Relaxed structures: Ba2ZrTiO6

Hydrostatic pressure was applied to Ba2ZrTiO6. The atoms and the lattice relaxed at each pressure.

Ba2ZrTiO6 (P4/mmm), at 4 GPa, relaxed in PBEsol (ABINIT):
{"group": "P4/mmm", "cell": {"a": 5.708, "c": 4.071}, "sites": [["Ba", "2e", 0, 0.5, 0.5], ["O", "1b", 0, 0, 0.5], ["O", "1d", 0.5, 0.5, 0.5], ["O", "4j", 0.2581, 0.2581, 0], ["Ti", "1c", 0.5, 0.5, 0], ["Zr", "1a", 0, 0, 0]]}

Ba2ZrTiO6 (P4/mmm), at 8 GPa, relaxed in PBEsol (ABINIT):
{"group": "P4/mmm", "cell": {"a": 5.67, "c": 4.043}, "sites": [["Ba", "2e", 0, 0.5, 0.5], ["O", "1b", 0, 0, 0.5], ["O", "1d", 0.5, 0.5, 0.5], ["O", "4j", 0.2582, 0.2582, 0], ["Ti", "1c", 0.5, 0.5, 0], ["Zr", "1a", 0, 0, 0]]}

Ba2ZrTiO6 (P4/mmm), at 12 GPa, relaxed in PBEsol (ABINIT):
{"group": "P4/mmm", "cell": {"a": 5.635, "c": 4.017}, "sites": [["Ba", "2e", 0, 0.5, 0.5], ["O", "1b", 0, 0, 0.5], ["O", "1d", 0.5, 0.5, 0.5], ["O", "4j", 0.2582, 0.2582, 0], ["Ti", "1c", 0.5, 0.5, 0], ["Zr", "1a", 0, 0, 0]]}

Ba2ZrTiO6 (P4/mmm), at 16 GPa, relaxed in PBEsol (ABINIT):
{"group": "P4/mmm", "cell": {"a": 5.603, "c": 3.994}, "sites": [["Ba", "2e", 0, 0.5, 0.5], ["O", "1b", 0, 0, 0.5], ["O", "1d", 0.5, 0.5, 0.5], ["O", "4j", 0.2582, 0.2582, 0], ["Ti", "1c", 0.5, 0.5, 0], ["Zr", "1a", 0, 0, 0]]}
